Relaxed structures: InN

In InN, one N atom in 16 was replaced by B, C or S. All runs used one cell of 32 atoms, in which the atoms and the lattice relaxed.

B substituting for N in InN (Fm-3m), 1 in 16, relaxed in r2SCAN (VASP):
{"group": "Im-3m", "cell": {"a": 9.376}, "sites": [["B", "2a", 0, 0, 0], ["In", "8c", 0.25, 0.25, 0.25], ["In", "12d", 0, 0.25, 0.5], ["In", "12e", 0, 0, 0.2529], ["N", "6b", 0, 0, 0.5], ["N", "24h", 0, 0.2534, 0.2534]]}

B substituting for N in InN (Fm-3m), 1 in 16, relaxed in PBEsol (VASP):
{"group": "Im-3m", "cell": {"a": 9.35}, "sites": [["B", "2a", 0, 0, 0], ["In", "8c", 0.25, 0.25, 0.25], ["In", "12d", 0, 0.25, 0.5], ["In", "12e", 0, 0, 0.2528], ["N", "6b", 0, 0, 0.5], ["N", "24h", 0, 0.2534, 0.2534]]}

C substituting for N in InN (Fm-3m), 1 in 16, relaxed in r2SCAN (VASP):
{"group": "Im-3m", "cell": {"a": 9.344}, "sites": [["C", "2a", 0, 0, 0], ["In", "8c", 0.25, 0.25, 0.25], ["In", "12d", 0, 0.25, 0.5], ["In", "12e", 0, 0, 0.2496], ["N", "6b", 0, 0, 0.5], ["N", "24h", 0, 0.252, 0.252]]}

C substituting for N in InN (Fm-3m), 1 in 16, relaxed in PBEsol (VASP):
{"group": "Im-3m", "cell": {"a": 9.318}, "sites": [["C", "2a", 0, 0, 0], ["In", "8c", 0.25, 0.25, 0.25], ["In", "12d", 0, 0.25, 0.5], ["In", "12e", 0, 0, 0.2495], ["N", "6b", 0, 0, 0.5], ["N", "24h", 0, 0.252, 0.252]]}

S substituting for N in InN (Fm-3m), 1 in 16, relaxed in r2SCAN (VASP):
{"group": "Im-3m", "cell": {"a": 9.463}, "sites": [["In", "8c", 0.25, 0.25, 0.25], ["In", "12d", 0, 0.25, 0.5], ["In", "12e", 0, 0, 0.2674], ["N", "6b", 0, 0, 0.5], ["N", "24h", 0, 0.2512, 0.2512], ["S", "2a", 0, 0, 0]]}
